SnGe3C (Cm)

SnGe3C was modelled from SnSi3C (Cm; itself made from Si by substitution) by replacing Si by Ge.

We optimised the atoms and lattice with plane-wave r2SCAN in VASP, keeping the symmetry. For comparison we relaxed it with the machine-learned potential PET-OMAD-S.

Computing times, on virtual CPUs of a shared Intel Xeon server
Method | k-points | One run
r2SCAN (VASP) | 9×9×9 | not given
r2SCAN (GPAW) | 9×9×9 | 19 min on 8 CPUs
PET-OMAD-S | n/a | under 1 s on 1 CPU
One run is the wall time to compute the 10-atom cell from scratch, at fixed geometry with those k-points, plus any analysis of its bands, orbitals and charges, which differs between methods.

The formation energy's elemental references include diamond-cubic C. The density of states is a broadened average over interpolated bands, and can be 20% or more from the value at the Fermi level itself.

data_SnGe3C
_symmetry_space_group_name_H-M 'Cm'
_symmetry_Int_Tables_number 8
_cell_length_a 12.579
_cell_length_b 3.798
_cell_length_c 9.525
_cell_angle_alpha 90
_cell_angle_beta 118.93
_cell_angle_gamma 90
loop_
_atom_site_label
_atom_site_fract_x
_atom_site_fract_y
_atom_site_fract_z
C1 0.9721 0 0.4762
C2 0.2083 0 0.3094
Ge1 0.7981 0 0.6943
Ge2 0.386 0 0.3685
Ge3 0.6329 0 0.197
Ge4 0.8275 0 0.9642
Ge5 0.4198 0 0.1335
Ge6 0.9885 0 0.6954
Sn1 0.1634 0 0.5121
Sn2 0.6034 0 0.8995

Property | r2SCAN | PET-OMAD-S
Formation energy (eV/atom) | 0.480 | 0.445
Volume per atom (Å³) | 19.91 | 19.57
Bulk modulus (GPa) | n/a | 82
Density of states within 0.4 eV of E_F (states/eV per atom) | 0.12 | n/a

It has no band gap in r2SCAN.

At 0 K, PET-OMAD-S finds no imaginary vibration in a supercell of 40 atoms. In r2SCAN it is unstable against its elements.